Relaxed structures: TiIn

The crystal structure of TiIn was changed from CuPt type to P4/mmm, P-6m2 or CsCl type. The composition was held, and the atoms and the lattice relaxed within each structure's symmetry.

TiIn (P4/mmm), relaxed in PBE (VASP):
{"group": "P4/mmm", "cell": {"a": 3.003, "c": 4.273}, "sites": [["In", "1a", 0, 0, 0], ["Ti", "1d", 0.5, 0.5, 0.5]]}

TiIn (P-6m2), spin-polarized, relaxed in PBE (VASP):
{"group": "P-6m2", "cell": {"a": 3.099, "c": 4.848}, "sites": [["In", "1b", 0, 0, 0.5], ["Ti", "1e", "2/3", "1/3", 0]]}

TiIn (P-6m2), spin-polarized, relaxed in r2SCAN (VASP) (doubtful):
{"group": "P-6m2", "cell": {"a": 3.126, "c": 4.755}, "sites": [["In", "1b", 0, 0, 0.5], ["Ti", "1e", "2/3", "1/3", 0]]}

TiIn (Pm-3m), spin-polarized, unstable to distortion according to a learned potential, relaxed in PBE (VASP):
{"group": "Pm-3m", "cell": {"a": 3.386}, "sites": [["In", "1b", 0.5, 0.5, 0.5], ["Ti", "1a", 0, 0, 0]]}

TiIn (Pm-3m), spin-polarized, unstable to distortion according to a learned potential, relaxed in r2SCAN (VASP):
{"group": "Pm-3m", "cell": {"a": 3.378}, "sites": [["In", "1b", 0.5, 0.5, 0.5], ["Ti", "1a", 0, 0, 0]]}
